Relaxed structures: VMo3Ge4Si4

Biaxial strain was applied to VMo3Ge4Si4 in the (001) plane. Positive strain is tensile. Indices refer to the conventional cell of the ordered crystal (Imm2). On the tetragonal axes of the simpler crystal in which V and Mo aren't told apart, (001) is of the type {001}. The atoms and the rest of the lattice relaxed, so that the only stress is the imposed one.

VMo3Ge4Si4 (Imm2), relaxed in r2SCAN (VASP):
{"group": "Imm2", "cell": {"a": 4.589, "b": 9.179, "c": 8.018}, "sites": [["Ge", "2a", 0, 0, 0.6694], ["Ge", "2b", 0, 0.5, 0.6626], ["Ge", "4d", 0, 0.2458, 0.1636], ["Mo", "2b", 0, 0.5, 0.9964], ["Mo", "4d", 0, 0.2496, 0.4963], ["Si", "2a", 0, 0, 0.3364], ["Si", "2b", 0, 0.5, 0.34], ["Si", "4d", 0, 0.2471, 0.8392], ["V", "2a", 0, 0, 0.9969]]}

VMo3Ge4Si4 (Imm2), -1.2% biaxial strain in the (001) plane, relaxed in PBE (VASP):
{"group": "Imm2", "cell": {"a": 4.556, "b": 9.113, "c": 8.133}, "sites": [["Ge", "2a", 0, 0, 0.6697], ["Ge", "2b", 0, 0.5, 0.6629], ["Ge", "4d", 0, 0.2459, 0.164], ["Mo", "2b", 0, 0.5, 0.9956], ["Mo", "4d", 0, 0.2497, 0.4955], ["Si", "2a", 0, 0, 0.3367], ["Si", "2b", 0, 0.5, 0.3404], ["Si", "4d", 0, 0.2472, 0.8397], ["V", "2a", 0, 0, 0.9962]]}

VMo3Ge4Si4 (Imm2), +1.2% biaxial strain in the (001) plane, relaxed in PBE (VASP):
{"group": "Imm2", "cell": {"a": 4.666, "b": 9.334, "c": 8.045}, "sites": [["Ge", "2a", 0, 0, 0.6696], ["Ge", "2b", 0, 0.5, 0.6626], ["Ge", "4d", 0, 0.2461, 0.1636], ["Mo", "2b", 0, 0.5, 0.9965], ["Mo", "4d", 0, 0.2495, 0.4963], ["Si", "2a", 0, 0, 0.3365], ["Si", "2b", 0, 0.5, 0.3397], ["Si", "4d", 0, 0.2477, 0.8391], ["V", "2a", 0, 0, 0.997]]}

VMo3Ge4Si4 (Imm2), +2.4% biaxial strain in the (001) plane, relaxed in PBE (VASP):
{"group": "Imm2", "cell": {"a": 4.722, "b": 9.445, "c": 8.007}, "sites": [["Ge", "2a", 0, 0, 0.6695], ["Ge", "2b", 0, 0.5, 0.6624], ["Ge", "4d", 0, 0.2463, 0.1634], ["Mo", "2b", 0, 0.5, 0.9968], ["Mo", "4d", 0, 0.2494, 0.4967], ["Si", "2a", 0, 0, 0.3365], ["Si", "2b", 0, 0.5, 0.3394], ["Si", "4d", 0, 0.248, 0.8388], ["V", "2a", 0, 0, 0.9974]]}

VMo3Ge4Si4 (Imm2), +2.4% biaxial strain in the (001) plane, relaxed in r2SCAN (VASP):
{"group": "Imm2", "cell": {"a": 4.699, "b": 9.399, "c": 7.94}, "sites": [["Ge", "2a", 0, 0, 0.3308], ["Ge", "2b", 0, 0.5, 0.3378], ["Ge", "4d", 0, 0.246, 0.8368], ["Mo", "2b", 0, 0.5, 0.0029], ["Mo", "4d", 0, 0.2494, 0.503], ["Si", "2a", 0, 0, 0.6637], ["Si", "2b", 0, 0.5, 0.6605], ["Si", "4d", 0, 0.2476, 0.1611], ["V", "2a", 0, 0, 0.0025]]}

VMo3Ge4Si4 (Imm2), +2.4% biaxial strain in the (001) plane, other dimensions held, relaxed in PBE (VASP):
{"group": "Imm2", "cell": {"a": 4.722, "b": 9.445, "c": 8.086}, "sites": [["Ge", "2a", 0, 0, 0.6691], ["Ge", "2b", 0, 0.5, 0.6623], ["Ge", "4d", 0, 0.2463, 0.1633], ["Mo", "2b", 0, 0.5, 0.9964], ["Mo", "4d", 0, 0.2495, 0.4963], ["Si", "2a", 0, 0, 0.3373], ["Si", "2b", 0, 0.5, 0.34], ["Si", "4d", 0, 0.248, 0.8394], ["V", "2a", 0, 0, 0.9969]]}
